Relaxed structures: CoAsS

In CoAsS, one As atom in 8 was replaced by Si, Ge or Te. All runs used one cell of 24 atoms, in which the atoms and the lattice relaxed.

CoAsS (Pca21), relaxed in r2SCAN:
{"group": "Pca2_1", "cell": {"a": 5.561, "b": 5.567, "c": 5.555}, "sites": [["As", "4a", 0.1198, 0.6304, 0.1172], ["Co", "4a", 0.0051, 0.2407, 0.9993], ["S", "4a", 0.1175, 0.1307, 0.3802]]}

Si substituting for As in CoAsS (Pca21), 1 in 8, relaxed in r2SCAN:
24
Lattice="-5.5471 0.0028 -5.542 5.5486 -0.0054 -5.5435 0.0048 -5.5626 -5.544" pbc="T T T"
S 0.663 -4.829 -14.531
As -0.655 -3.503 -13.215
S -3.419 -4.838 -11.75
S 2.134 -4.842 -11.742
Co 0.038 -4.222 -11.088
As -2.122 -3.496 -10.432
As 3.467 -3.501 -10.433
As 0.664 -2.056 -10.441
S 0.657 -4.849 -8.989
S -2.122 -0.727 -8.982
Co -2.799 -4.23 -8.313
Co 2.749 -4.231 -8.315
Co -0.03 -1.339 -8.323
As -0.65 -3.512 -7.655
As -3.448 -2.058 -7.685
As 2.102 -2.063 -7.643
S -0.639 -0.74 -6.199
S 4.896 -0.737 -6.215
Co 0.054 -4.226 -5.539
Co -2.746 -1.336 -5.545
Co 2.798 -1.338 -5.534
Si 0.636 -2.041 -4.912
S -2.121 -0.732 -3.432
Co -0.031 -1.334 -2.788

Si substituting for As in CoAsS (Pca21), 1 in 8, relaxed in PBEsol:
24
Lattice="-5.4836 0.0024 -5.4822 5.4886 -0.0046 -5.4873 0.006 -5.4962 -5.4858" pbc="T T T"
S 0.669 -4.781 -14.397
As -0.659 -3.454 -13.063
S -3.388 -4.792 -11.643
S 2.103 -4.795 -11.636
Co 0.057 -4.187 -10.968
As -2.08 -3.447 -10.31
As 3.448 -3.45 -10.312
As 0.674 -2.038 -10.319
S 0.663 -4.804 -8.913
S -2.086 -0.706 -8.903
Co -2.781 -4.196 -8.222
Co 2.705 -4.196 -8.226
Co -0.044 -1.306 -8.233
As -0.655 -3.462 -7.563
As -3.423 -2.042 -7.59
As 2.064 -2.046 -7.55
S 4.831 -0.715 -6.169
S -0.638 -0.724 -6.147
Co 0.068 -4.191 -5.479
Co -2.7 -1.305 -5.482
Co 2.784 -1.305 -5.474
Si 0.654 -2.023 -4.844
S -2.087 -0.713 -3.413
Co -0.047 -1.302 -2.752

Ge substituting for As in CoAsS (Pca21), 1 in 8, relaxed in r2SCAN:
24
Lattice="-5.5581 -0.0017 -5.5542 5.5642 -0.0052 -5.5603 0.0048 -5.5759 -5.5607" pbc="T T T"
S 0.662 -4.848 -14.572
As -0.658 -3.516 -13.248
S -3.429 -4.851 -11.783
S 2.142 -4.855 -11.782
Co 0.038 -4.238 -11.123
As -2.115 -3.51 -10.465
As 3.472 -3.518 -10.47
As 0.676 -2.07 -10.462
S 0.656 -4.858 -9.011
S -2.126 -0.732 -9.009
Co -2.807 -4.237 -8.341
Co 2.754 -4.238 -8.344
Co -0.031 -1.344 -8.342
As -0.656 -3.524 -7.677
As -3.453 -2.062 -7.694
As 2.115 -2.063 -7.671
S -0.662 -0.72 -6.24
S 4.916 -0.745 -6.228
Co 0.04 -4.274 -5.567
Co -2.747 -1.34 -5.562
Co 2.845 -1.333 -5.563
Ge 0.662 -2.063 -4.903
S -2.125 -0.73 -3.44
Co -0.041 -1.327 -2.754

Ge substituting for As in CoAsS (Pca21), 1 in 8, relaxed in PBEsol:
24
Lattice="-5.4947 -0.0065 -5.4942 5.5052 -0.0042 -5.5048 0.0041 -5.5121 -5.5049" pbc="T T T"
S 0.668 -4.807 -14.44
As -0.662 -3.472 -13.1
S -3.399 -4.811 -11.677
S 2.109 -4.812 -11.679
Co 0.056 -4.208 -11.004
As 3.451 -3.471 -10.352
As -2.074 -3.465 -10.345
As 0.686 -2.056 -10.341
S 0.662 -4.816 -8.936
S -2.089 -0.715 -8.929
Co -2.79 -4.207 -8.251
Co 2.71 -4.205 -8.256
Co -0.042 -1.315 -8.253
As -0.661 -3.477 -7.588
As -3.427 -2.049 -7.599
As 2.079 -2.049 -7.58
S -0.662 -0.705 -6.189
S 4.852 -0.724 -6.181
Co 0.053 -4.24 -5.508
Co -2.701 -1.312 -5.498
Co 2.829 -1.3 -5.504
Ge 0.675 -2.049 -4.838
S -2.091 -0.713 -3.421
Co -0.056 -1.296 -2.722

Te substituting for As in CoAsS (Pca21), 1 in 8, spin-polarized, relaxed in r2SCAN:
24
Lattice="-5.6041 -0.0142 -5.6004 5.6152 0.0014 -5.6115 -0.0023 -5.6186 -5.6123" pbc="T T T"
S 0.66 -4.913 -14.684
As -0.672 -3.558 -13.352
S -3.46 -4.9 -11.887
S 2.154 -4.886 -11.907
Co 0.033 -4.27 -11.223
As -2.104 -3.563 -10.561
As 3.457 -3.564 -10.566
As 0.689 -2.094 -10.546
S 0.664 -4.874 -9.075
S -2.132 -0.745 -9.077
Co -2.833 -4.266 -8.42
Co 2.78 -4.264 -8.422
Co -0.023 -1.365 -8.415
As -0.681 -3.553 -7.766
As 2.156 -2.076 -7.783
As -3.46 -2.084 -7.724
S -0.71 -0.682 -6.332
S 4.962 -0.742 -6.276
Co 0.008 -4.323 -5.632
Co -2.775 -1.362 -5.606
Co 2.895 -1.339 -5.634
Te 0.689 -2.089 -4.936
S -2.146 -0.725 -3.47
Co -0.045 -1.34 -2.746

Te substituting for As in CoAsS (Pca21), 1 in 8, spin-polarized, relaxed in PBEsol (doubtful):
24
Lattice="-5.5333 -0.016 -5.5288 5.5474 0.0027 -5.5429 -0.0023 -5.5492 -5.5425" pbc="T T T"
S 0.669 -4.871 -14.519
As -0.673 -3.504 -13.174
S -3.431 -4.857 -11.755
S 2.113 -4.842 -11.778
Co 0.049 -4.234 -11.079
As -2.06 -3.51 -10.416
As 3.428 -3.511 -10.425
As 0.7 -2.083 -10.398
S 0.671 -4.83 -8.979
S -2.09 -0.72 -8.98
Co -2.812 -4.226 -8.311
Co 2.735 -4.226 -8.312
Co -0.033 -1.335 -8.302
As -0.685 -3.499 -7.657
As 2.118 -2.059 -7.676
As -3.43 -2.068 -7.612
S -0.718 -0.654 -6.273
S 4.891 -0.719 -6.212
Co 0.02 -4.283 -5.558
Co 2.871 -1.308 -5.558
Co -2.724 -1.331 -5.529
Te 0.693 -2.074 -4.863
S -2.104 -0.699 -3.443
Co -0.056 -1.309 -2.709
